Computed properties of Sb2Ge2Se2S3 (P3m1)

This crystal was modelled from Sc2Ge2Te5 (P-3m1; itself made from Ge2Sb2Te5 by substitution) by replacing Te by Se, then replacing 60% of the Se by S in an ordered pattern, then replacing Sc by Sb.

Method
Structure relaxed by rev-vdW-DF2 in the program VASP. Also run on that structure: the hybrid HSE06 (VASP) and r2SCAN+rVV10 (VASP).

Computing times, on virtual CPUs of a shared server
Method | k-points | One run
rev-vdW-DF2 (VASP) | 9×9×2 | 2.4 min on 4 CPUs
r2SCAN+rVV10 (VASP) | 9×9×2 | 9.3 min on 1 CPU
HSE06 (VASP) | 5×5×1 | 5.1 min on 2 CPUs
One run is the wall time to compute the 9-atom cell from scratch, at fixed geometry with those k-points, plus any analysis of its bands, orbitals and charges, which differs between methods.

The formation energy's elemental references include the S8 molecule.

Properties
Property | Method and value
Band gap (eV) | rev-vdW-DF2 gives 0.23, HSE06 gives 0.54, r2SCAN+rVV10 gives 0.34
Formation energy (eV/atom) | rev-vdW-DF2 gives −0.315
Volume per atom (Å³) | rev-vdW-DF2 gives 23.40
Harmonic-mean electron mass (m_e) | r2SCAN+rVV10 gives 0.193
Harmonic-mean hole mass (m_e) | r2SCAN+rVV10 gives 0.18

The rev-vdW-DF2 gap is so narrow that the bands may be crossed or inverted.

Structure
The crystal is trigonal (P3m1). Its primitive cell in JSON:
{"lattice_angstrom": [[3.4062, 1.9666, 0.0], [-3.4062, 1.9666, 0.0], [0.0, 0.0, 15.7173]], "species": ["Sb", "Sb", "Ge", "Ge", "S", "S", "S", "Se", "Se"], "fractional": [[0.0, 0.0, 0.6775], [0.0, 0.0, 0.3127], [0.3333, 0.6667, 0.9063], [0.6667, 0.3333, 0.1016], [0.0, 0.0, 0.003], [0.3333, 0.6667, 0.1962], [0.3333, 0.6667, 0.5864], [0.6667, 0.3333, 0.8013], [0.6667, 0.3333, 0.4151]]}